Computed properties of BaCa2Mg (P4mm)

The starting structure is a calculated one from the Alexandria database (agm003191458).

Structure relaxed by r2SCAN in our DFT code. Also run on that structure: the hybrid HSE06 (our DFT code). Relaxed separately: PBEsol (our DFT code) and the machine-learned potential PET-OMat-S.

Computing times, on virtual CPUs of a shared AMD EPYC server
Method | k-points | One run
r2SCAN (our DFT code) | 9×9×4 | 29 s on 1 CPU
r2SCAN (VASP) | 9×9×4 | not given
PBEsol (our DFT code) | 9×9×4 | 25 s on 1 CPU
r2SCAN+SOC (our DFT code) | 9×9×4 | 1.9 min on 1 CPU
HSE06 (our DFT code) | 9×9×4 | 74 s on 4 CPUs
PET-OMat-S | n/a | under 1 s on 1 CPU
One run is the wall time to compute the 4-atom cell from scratch, at fixed geometry with those k-points, plus any analysis of its bands, orbitals and charges, which differs between methods.

The Fermi velocity is from interpolated bands, which at times puts it 10 to 20% too low. HSE06 tends to make a metal's bands too wide and its moments too large, so a GGA is often nearer to measurement. The density of states is a broadened average over interpolated bands, and can be 20% or more from the value at the Fermi level itself.

Property | r2SCAN | HSE06 | PBEsol | PET-OMat-S
Formation energy (eV/atom) | −0.022 | n/a | −0.025 | −0.014
Volume per atom (Å³) | 42.62 | n/a | 39.92 | 41.78
Bulk modulus (GPa) | n/a | n/a | n/a | 15
Density of states at E_F (states/eV per atom) | 1.07 | 0.92 | 1.11 | n/a
Highest phonon at Γ (cm⁻¹) | n/a | n/a | 188 | 180
Mean Fermi velocity (10⁵ m/s) | 2.7 | 3.3 | 2.5 | n/a

It has no band gap in r2SCAN. It has none in HSE06 either.

At 0 K, PET-OMat-S finds no imaginary vibration in a supercell of 64 atoms.

The crystal is tetragonal (P4mm). Its primitive cell in fractional coordinates:
a, b, c = 4.169, 4.169, 9.809 Å; α, β, γ = 90°, 90°, 90°
Mg 0.5 0.5 0.2499
Ca 0 0 0.4253
Ca 0.5 0.5 0.6841
Ba 0 0 0.0072